Relaxed structures: Hf4TiSnS12

In a sheet of Hf4TiSnS12, every Ti atom was replaced by V, Zr or Pt. Each began in the structure of Hf4TiSnS12, and the atoms and the in-plane lattice relaxed within its symmetry.

A sheet of Hf4TiSnS12, relaxed in PBEsol (VASP):
18
Lattice="9.4269 0.0012 0 -1.3617 7.0316 0 0 0 15.9834" pbc="T T F"
S 3.71 2.543 6.539
S 6.361 4.875 6.516
S 3.001 6.052 6.542
S 0.959 0.275 6.553
S 7.129 1.384 6.575
S 0.322 3.62 6.561
Hf 3.011 0.602 7.979
Ti -0.34 1.758 7.992
Hf 5.735 2.915 8.004
Hf 2.345 4.084 8.003
Sn -1.021 5.274 7.992
Hf 5.04 6.465 7.98
S 5.036 0.974 9.445
S 1.617 2.133 9.408
S 7.787 3.242 9.431
S 4.384 4.497 9.442
S 7.063 6.929 9.423
S 1.024 5.673 9.468

A sheet of Hf4VSnS12, spin-polarized, relaxed in PBEsol (VASP):
18
Lattice="9.3659 -0.0116 0 -1.3624 7.0284 0 0 0 15.9597" pbc="T T F"
S 3.653 2.522 6.538
S 6.272 4.864 6.458
S 2.942 6.043 6.536
S 0.924 0.294 6.584
S 7.139 1.38 6.556
S 0.297 3.583 6.581
Hf 5.698 2.917 7.949
Hf 5.014 6.449 7.946
Hf 2.987 0.586 8.011
V -0.341 1.757 7.98
Hf 2.309 4.082 8.014
Sn -1.022 5.271 7.98
S 5.031 0.981 9.422
S 1.545 2.123 9.404
S 7.761 3.209 9.376
S 4.38 4.488 9.423
S 7.025 6.948 9.379
S 1.05 5.667 9.501

A sheet of Hf4ZrSnS12, relaxed in PBEsol (VASP):
18
Lattice="9.5594 0.0121 0 -1.3727 7.0939 0 0 0 15.987" pbc="T T F"
S 1.055 0.216 6.527
S 3.752 2.568 6.549
S 0.371 3.743 6.532
S 6.456 4.928 6.539
S 7.143 1.387 6.551
S 3.067 6.113 6.554
Hf 3.083 0.605 7.993
Zr -0.343 1.773 7.993
Hf 5.79 2.954 7.994
Hf 2.404 4.14 8.005
Sn -1.03 5.32 7.993
Hf 5.096 6.513 7.982
S 5.121 0.991 9.438
S 1.731 2.172 9.436
S 4.433 4.54 9.433
S 1.044 5.725 9.448
S 7.818 3.343 9.46
S 7.13 6.91 9.455

A sheet of Hf4SnPtS12, relaxed in PBEsol (VASP):
18
Lattice="9.4119 -0.0108 0 -1.3684 7.0472 0 0 0 15.9685" pbc="T T F"
S 6.301 4.881 6.408
S 7.195 1.389 6.496
S 0.954 0.284 6.624
S 3.603 2.514 6.576
S 0.311 3.612 6.617
S 2.9 6.05 6.574
Hf 5.703 2.929 7.846
Hf 5.023 6.459 7.857
Pt -0.342 1.762 7.984
Sn -1.026 5.285 7.984
Hf 3.024 0.584 8.122
Hf 2.336 4.101 8.111
S 7.774 3.228 9.345
S 5.124 0.999 9.392
S 4.459 4.51 9.394
S 7.048 6.948 9.352
S 1.533 2.124 9.473
S 1.058 5.679 9.56
